Relaxed structures: BaMgAg

One point defect at a time was put into BaMgAg: Ba vacancy; Mg interstitial. The perfect cell has 30 atoms. Its lattice was held, and the atoms relaxed.

BaMgAg (I4/mmm), relaxed in r2SCAN:
{"group": "I4/mmm", "cell": {"a": 4.752, "c": 16.9}, "sites": [["Ag", "4e", 0, 0, 0.4008], ["Ba", "4e", 0, 0, 0.1692], ["Mg", "4c", 0, 0.5, 0]]}

A neutral Ba vacancy in BaMgAg (I4/mmm), 30-atom cell, relaxed in r2SCAN:
{"group": "I4", "cell": {"a": 10.625, "c": 16.9}, "sites": [["Ag", "2a", 0, 0, 0.2172], ["Ag", "2a", 0, 0, 0.3997], ["Ag", "8c", 0.0972, 0.2989, 0.6993], ["Ag", "8c", 0.101, 0.3064, 0.8971], ["Ba", "2a", 0, 0, 0.63], ["Ba", "8c", 0.098, 0.3015, 0.4693], ["Ba", "8c", 0.0988, 0.2889, 0.1274], ["Mg", "4b", 0, 0.5, 0.2962], ["Mg", "8c", 0.0983, 0.8055, 0.8035], ["Mg", "8c", 0.1035, 0.7966, 0.3007]]}

A neutral Ba vacancy in BaMgAg (I4/mmm), 30-atom cell, relaxed in PBEsol:
{"group": "I4", "cell": {"a": 10.517, "c": 16.363}, "sites": [["Ag", "2a", 0, 0, 0.2142], ["Ag", "2a", 0, 0, 0.4008], ["Ag", "8c", 0.0973, 0.2984, 0.6981], ["Ag", "8c", 0.1005, 0.306, 0.8994], ["Ba", "2a", 0, 0, 0.6274], ["Ba", "8c", 0.0958, 0.3013, 0.4722], ["Ba", "8c", 0.098, 0.2871, 0.1242], ["Mg", "4b", 0, 0.5, 0.2959], ["Mg", "8c", 0.0985, 0.805, 0.8039], ["Mg", "8c", 0.1039, 0.7971, 0.3008]]}

A neutral Mg interstitial in BaMgAg (I4/mmm), 30-atom cell, relaxed in r2SCAN:
31
Lattice="-4.7516 -9.5033 0 9.5033 -4.7516 0 -2.3758 7.1274 8.4499" pbc="T T T"
Mg 4.777 -7.264 0.022
Ag -2.352 -7.245 1.531
Ag 2.349 -7.015 1.506
Ag 2.309 -2.526 1.65
Ag -2.311 -2.442 1.631
Mg 7.12 -2.406 1.7
Ag 2.419 -9.404 2.766
Ba 4.683 -4.922 2.836
Ba 0.036 -4.841 2.813
Ba 0.028 -0.174 2.867
Ba 4.196 -0.117 2.936
Ba -4.134 -4.91 2.988
Ba -2.397 2.44 5.436
Ba 2.328 -7.31 5.462
Ba 2.329 -2.551 5.63
Ba -2.324 -2.369 5.578
Ba 2.42 2.28 5.652
Ag -4.739 -0.092 6.68
Ag 0.026 -0.048 6.746
Ag 0.028 4.677 6.715
Ag 4.692 -0.094 6.797
Ag -0.026 -4.8 6.953
Mg -4.834 -2.482 8.295
Mg -4.658 2.278 8.33
Mg -0.048 2.344 8.33
Mg 2.46 -4.898 8.386
Mg -0.032 -2.331 8.42
Mg -2.394 -0.035 8.374
Mg 4.788 2.244 8.42
Mg -2.369 4.671 8.385
Mg 2.26 4.699 8.411

A neutral Mg interstitial in BaMgAg (I4/mmm), 30-atom cell, relaxed in PBEsol:
31
Lattice="-4.7031 -9.4063 0 9.4063 -4.7031 0 -2.3516 7.0547 8.1817" pbc="T T T"
Mg 4.719 -7.193 0.024
Ag -2.329 -7.17 1.52
Ag 2.324 -6.936 1.502
Ag 2.286 -2.494 1.616
Ag -2.293 -2.408 1.604
Mg 7.047 -2.415 1.664
Ag 2.392 -9.342 2.699
Ba 4.641 -4.865 2.791
Ba 0.023 -4.793 2.781
Ba 0.044 -0.153 2.81
Ba 4.154 -0.129 2.919
Ba -4.094 -4.852 2.963
Ba 2.311 -7.212 5.243
Ba -2.298 -2.333 5.339
Ba -2.369 2.39 5.26
Ba 2.307 -2.523 5.391
Ba 2.386 2.254 5.416
Ag 4.726 -4.79 6.448
Ag 4.643 -0.098 6.543
Ag 0.031 -0.044 6.497
Ag 0.013 4.632 6.472
Ag -0.028 -4.752 6.677
Mg -4.768 -2.452 8.039
Mg 2.434 -4.827 8.103
Mg -0.031 -2.313 8.125
Mg -2.362 -0.058 8.126
Mg 4.732 2.217 8.126
Mg -4.626 2.259 8.081
Mg -0.037 2.321 8.073
Mg -2.351 4.631 8.119
Mg 2.241 4.658 8.123
